Trigonal ScGa3Al2 from first principles

This crystal was built from YGa3Al2 (P-3m1) by replacing Y by Sc.

Method
Structure relaxed by r2SCAN in our DFT code. Relaxed separately: PBEsol (our DFT code).

Computing times, on virtual CPUs of a shared AMD EPYC server
Method | k-points | One run
r2SCAN (our DFT code) | 9×9×6 | 32 s on 1 CPU
PBEsol (our DFT code) | 9×9×6 | 28 s on 1 CPU
MS2 (GPAW) | 9×9×6 | not given
r2SCAN-L (VASP) | 9×9×6 | not given
HSE06 (our DFT code) | 7×7×5 | 47 s on 2 CPUs
One run is the wall time to compute the 6-atom cell from scratch, at fixed geometry with those k-points, plus any analysis of its bands, orbitals and charges, which differs between methods.

In a related crystal, the Drude plasma energy (mean over directions) still moved with a finer grid through the Fermi surface. The plasma energy is the unscreened one, from the bands' slopes on the Fermi surface, which was sampled on a fine grid of its own, and not on the k-mesh. It is not the plasmon's energy, which is shifted by transitions between bands. Among metals that have been measured, Drude fits to optical data mostly come within 10% of such values for simple and noble metals. They are up to about 40% lower for transition metals and their compounds, and lower still for strongly correlated ones. The mean over directions is a root mean square, and can be far from the value in any one direction: here the values in the basal plane and along c differ by a factor of up to 1.5. The resistivity is only the part that phonons cause in a perfect, ordered crystal, by the Boltzmann equation with harmonic phonons and no thermal expansion. In tests, half of 74 compounds measured 1.1 to 2 times r2SCAN's value, or 1.2 to 2.1 times PBEsol's, in part from their defects. A quarter measured more, carbides often several times as much, and a few about a third less than was computed. The mean over directions is the inverse of the mean conductivity, and is near a polycrystal's value.

Structure
data_ScGa3Al2
_symmetry_space_group_name_H-M 'P-3m1'
_symmetry_Int_Tables_number 164
_cell_length_a 4.471
_cell_length_b 4.471
_cell_length_c 5.941
_cell_angle_alpha 90
_cell_angle_beta 90
_cell_angle_gamma 120
loop_
_atom_site_label
_atom_site_fract_x
_atom_site_fract_y
_atom_site_fract_z
Al1 0.6667 0.3333 0.2949
Ga1 0 0 0.5
Ga2 0.3333 0.6667 0.2417
Sc1 0 0 0

Properties
Method | Formation energy (eV/atom) | Volume per atom (Å³) | Resistivity from phonons at 300 K (mean over directions), in μΩ cm | Drude plasma energy (mean over directions), in eV
r2SCAN | −0.256 | 17.14 | 19.0 | 4.37
PBEsol | −0.286 | 16.99 | 20.6 | 4.18

It has no band gap in r2SCAN. It has none in HSE06 either.

Stability
At 0 K, r2SCAN finds no imaginary vibration in a supercell of 108 atoms.